Relaxed structures: Pt4AlGa3Ge4

In Pt4AlGa3Ge4, every Al atom was replaced by Ti, Zn or In. Each began in the structure of Pt4AlGa3Ge4, and the atoms and the lattice relaxed within its symmetry.

Pt4AlGa3Ge4 (P-43m), relaxed in mBEEF (VASP):
{"group": "P-43m", "cell": {"a": 5.923}, "sites": [["Al", "1a", 0, 0, 0], ["Ga", "3c", 0, 0.5, 0.5], ["Ge", "1b", 0.5, 0.5, 0.5], ["Ge", "3d", 0, 0, 0.5], ["Pt", "4e", 0.247, 0.247, 0.753]]}

Pt4TiGa3Ge4 (P-43m), relaxed in PBEsol (our DFT code):
{"group": "P-43m", "cell": {"a": 5.95}, "sites": [["Ga", "3c", 0, 0.5, 0.5], ["Ge", "1b", 0.5, 0.5, 0.5], ["Ge", "3d", 0, 0, 0.5], ["Pt", "4e", 0.2458, 0.2458, 0.7542], ["Ti", "1a", 0, 0, 0]]}

Pt4TiGa3Ge4 (P-43m), relaxed in r2SCAN+SOC (our DFT code):
{"group": "P-43m", "cell": {"a": 5.959}, "sites": [["Ga", "3c", 0, 0.5, 0.5], ["Ge", "1b", 0.5, 0.5, 0.5], ["Ge", "3d", 0, 0, 0.5], ["Pt", "4e", 0.2461, 0.2461, 0.7539], ["Ti", "1a", 0, 0, 0]]}

Pt4TiGa3Ge4 (P-43m), relaxed in HSE06 (our DFT code):
{"group": "P-43m", "cell": {"a": 5.96}, "sites": [["Ga", "3c", 0, 0.5, 0.5], ["Ge", "1b", 0.5, 0.5, 0.5], ["Ge", "3d", 0, 0, 0.5], ["Pt", "4e", 0.2452, 0.2452, 0.7548], ["Ti", "1a", 0, 0, 0]]}

Pt4ZnGa3Ge4 (P-43m), relaxed in PBEsol (our DFT code):
{"group": "P-43m", "cell": {"a": 5.944}, "sites": [["Ga", "3c", 0, 0.5, 0.5], ["Ge", "1b", 0.5, 0.5, 0.5], ["Ge", "3d", 0, 0, 0.5], ["Pt", "4e", 0.2514, 0.2514, 0.7486], ["Zn", "1a", 0, 0, 0]]}

Pt4ZnGa3Ge4 (P-43m), relaxed in r2SCAN+SOC (our DFT code):
{"group": "P-43m", "cell": {"a": 5.953}, "sites": [["Ga", "3c", 0, 0.5, 0.5], ["Ge", "1b", 0.5, 0.5, 0.5], ["Ge", "3d", 0, 0, 0.5], ["Pt", "4e", 0.2519, 0.2519, 0.7481], ["Zn", "1a", 0, 0, 0]]}

Pt4ZnGa3Ge4 (P-43m), relaxed in HSE06 (our DFT code):
{"group": "P-43m", "cell": {"a": 5.963}, "sites": [["Ga", "3c", 0, 0.5, 0.5], ["Ge", "1b", 0.5, 0.5, 0.5], ["Ge", "3d", 0, 0, 0.5], ["Pt", "4e", 0.2521, 0.2521, 0.7479], ["Zn", "1a", 0, 0, 0]]}

Pt4InGa3Ge4 (P-43m), relaxed in PBEsol (our DFT code):
{"group": "P-43m", "cell": {"a": 6.018}, "sites": [["Ga", "3c", 0, 0.5, 0.5], ["Ge", "1b", 0.5, 0.5, 0.5], ["Ge", "3d", 0, 0, 0.5], ["In", "1a", 0, 0, 0], ["Pt", "4e", 0.258, 0.258, 0.742]]}

Pt4InGa3Ge4 (P-43m), relaxed in r2SCAN+SOC (our DFT code):
{"group": "P-43m", "cell": {"a": 6.024}, "sites": [["Ga", "3c", 0, 0.5, 0.5], ["Ge", "1b", 0.5, 0.5, 0.5], ["Ge", "3d", 0, 0, 0.5], ["In", "1a", 0, 0, 0], ["Pt", "4e", 0.2582, 0.2582, 0.7418]]}

Pt4InGa3Ge4 (P-43m), relaxed in mBEEF (VASP):
{"group": "P-43m", "cell": {"a": 5.971}, "sites": [["Ga", "3c", 0, 0.5, 0.5], ["Ge", "1b", 0.5, 0.5, 0.5], ["Ge", "3d", 0, 0, 0.5], ["In", "1a", 0, 0, 0], ["Pt", "4e", 0.2578, 0.2578, 0.7422]]}

Pt4InGa3Ge4 (P-43m), relaxed in HSE06 (our DFT code):
{"group": "P-43m", "cell": {"a": 6.031}, "sites": [["Ga", "3c", 0, 0.5, 0.5], ["Ge", "1b", 0.5, 0.5, 0.5], ["Ge", "3d", 0, 0, 0.5], ["In", "1a", 0, 0, 0], ["Pt", "4e", 0.2579, 0.2579, 0.7421]]}
